Relaxed structures: Ta3Mo5

In Ta3Mo5, every Ta atom was replaced by Al or Ti. Each began in the structure of Ta3Mo5, and the atoms and the lattice relaxed within its symmetry.

Ta3Mo5 (Imm2), relaxed in BEEF-vdW (VASP):
{"group": "Imm2", "cell": {"a": 3.219, "b": 4.544, "c": 18.236}, "sites": [["Mo", "2a", 0, 0, 0.2562], ["Mo", "2a", 0, 0, 0.5032], ["Mo", "2b", 0, 0.5, 0.1255], ["Mo", "2b", 0, 0.5, 0.3781], ["Mo", "2b", 0, 0.5, 0.8776], ["Ta", "2a", 0, 0, 0.7537], ["Ta", "2a", 0, 0, 0.9996], ["Ta", "2b", 0, 0.5, 0.631]]}

Al3Mo5 (Imm2), relaxed in PBEsol (VASP):
{"group": "Imm2", "cell": {"a": 3.328, "b": 4.271, "c": 16.919}, "sites": [["Al", "2a", 0, 0, 0.757], ["Al", "2a", 0, 0, 0.9989], ["Al", "2b", 0, 0.5, 0.6252], ["Mo", "2a", 0, 0, 0.246], ["Mo", "2a", 0, 0, 0.5125], ["Mo", "2b", 0, 0.5, 0.1301], ["Mo", "2b", 0, 0.5, 0.3789], ["Mo", "2b", 0, 0.5, 0.8763]]}

Al3Mo5 (Imm2), relaxed in BEEF-vdW (VASP):
{"group": "Imm2", "cell": {"a": 3.362, "b": 4.308, "c": 17.108}, "sites": [["Al", "2a", 0, 0, 0.7576], ["Al", "2a", 0, 0, 0.9989], ["Al", "2b", 0, 0.5, 0.6242], ["Mo", "2a", 0, 0, 0.245], ["Mo", "2a", 0, 0, 0.513], ["Mo", "2b", 0, 0.5, 0.1309], ["Mo", "2b", 0, 0.5, 0.379], ["Mo", "2b", 0, 0.5, 0.8763]]}

Ti3Mo5 (Imm2), relaxed in PBEsol (VASP):
{"group": "Imm2", "cell": {"a": 3.125, "b": 4.443, "c": 17.681}, "sites": [["Mo", "2a", 0, 0, 0.2557], ["Mo", "2a", 0, 0, 0.5047], ["Mo", "2b", 0, 0.5, 0.1239], ["Mo", "2b", 0, 0.5, 0.3781], ["Mo", "2b", 0, 0.5, 0.8776], ["Ti", "2a", 0, 0, 0.7524], ["Ti", "2a", 0, 0, 0.9995], ["Ti", "2b", 0, 0.5, 0.633]]}

Ti3Mo5 (Imm2), relaxed in BEEF-vdW (VASP):
{"group": "Imm2", "cell": {"a": 3.166, "b": 4.5, "c": 17.895}, "sites": [["Mo", "2a", 0, 0, 0.2559], ["Mo", "2a", 0, 0, 0.5048], ["Mo", "2b", 0, 0.5, 0.1236], ["Mo", "2b", 0, 0.5, 0.3781], ["Mo", "2b", 0, 0.5, 0.8776], ["Ti", "2a", 0, 0, 0.7523], ["Ti", "2a", 0, 0, 0.9995], ["Ti", "2b", 0, 0.5, 0.6331]]}
